TaWNb (Amm2)

TaWNb was built from TaWMo (Amm2; itself made from Mo by substitution) by replacing Mo by Nb.

r2SCAN: meta-GGA DFT (VASP), gave the structure
PBEsol: plane-wave DFT (VASP), relaxed for itself
MACE-MPA-0: machine-learned potential, relaxed for itself

Computing times, on virtual CPUs of a shared Intel Xeon server
Method | k-points | One run
r2SCAN (VASP) | 12×9×9 | not given
r2SCAN (GPAW) | 12×9×9 | 7.7 min on 8 CPUs
PBEsol (VASP) | 12×9×9 | not given
MACE-MPA-0 | n/a | under 1 s on 1 CPU
One run is the wall time to compute the 6-atom cell from scratch, at fixed geometry with those k-points, plus any analysis of its bands, orbitals and charges, which differs between methods.

The density of states is a broadened average over interpolated bands, and can be 20% or more from the value at the Fermi level itself.

Property | r2SCAN | PBEsol | MACE-MPA-0
Formation energy (eV/atom) | −0.043 | −0.051 | −0.053
Volume per atom (Å³) | 17.20 | 16.82 | 17.50
Bulk modulus (GPa) | n/a | n/a | 239
Density of states at E_F (states/eV per atom) | 0.94 | 0.94 | n/a

It has no band gap in r2SCAN, and the states at the Fermi level are mainly Nb d, W d and Ta d.

At 0 K, MACE-MPA-0 finds no imaginary vibration in a supercell of 24 atoms.

The crystal is orthorhombic (Amm2). Its primitive cell in extended XYZ format, in Å:
6
Lattice="3.2397 0 0 0 2.3102 6.8946 0 -2.3102 6.8946" pbc="T T T"
Nb 1.62 0 11.529
Nb 0 0 9.207
Ta 1.62 0 6.864
Ta 1.62 0 2.287
W 0 0 13.781
W 0 0 4.594